Relaxed structures: RuO2

Films of RuO2 with (110) faces were cut to different thicknesses. Each has the bulk's composition, and bare surfaces. The in-plane lattice was held at the bulk's, and all atoms relaxed.

The (110) surface of RuO2 (I41/amd), 4.0 Å film, relaxed in PBEsol (Quantum ESPRESSO):
9
Lattice="5.5877 -0.0013 0 -2.595 4.72 0 0 0 15.689" pbc="T T F"
Ru 2.794 -0.001 6.546
O 4.379 1.013 6.517
O -1.387 3.705 6.517
O 2.542 1.398 7.845
Ru -1.298 2.36 7.845
O 0.45 3.321 7.845
Ru 1.496 2.359 9.143
O -0.209 1.564 9.172
O 3.202 3.155 9.172

The (110) surface of RuO2 (I41/amd), 5.4 Å film, relaxed in PBEsol (Quantum ESPRESSO):
12
Lattice="5.5877 -0.0013 0 -2.595 4.72 0 0 0 17.0336" pbc="T T F"
O 4.454 0.902 6.612
O -1.462 3.817 6.612
Ru 2.794 -0.001 6.667
O 2.475 1.55 7.712
O 0.518 3.169 7.712
Ru -1.298 2.36 7.758
O -0.319 1.551 9.321
Ru 1.496 2.359 9.275
O 3.312 3.168 9.321
Ru 0 0 10.366
O 1.661 0.903 10.421
O 1.332 3.816 10.421

The (110) surface of RuO2 (I41/amd), 6.7 Å film, relaxed in PBEsol (Quantum ESPRESSO):
15
Lattice="5.5877 -0.0013 0 -2.595 4.72 0 0 0 18.3781" pbc="T T F"
Ru 2.794 -0.001 6.621
O 4.416 0.943 6.564
O -1.423 3.776 6.564
O 2.494 1.516 7.748
O 0.499 3.203 7.748
Ru -1.298 2.36 7.794
O -0.253 1.398 9.189
Ru 1.496 2.359 9.189
O 3.246 3.321 9.189
Ru 0 0 10.584
O 1.674 1.065 10.631
O 1.319 3.654 10.631
Ru 2.794 -0.001 11.757
O 4.459 0.863 11.814
O -1.467 3.855 11.814
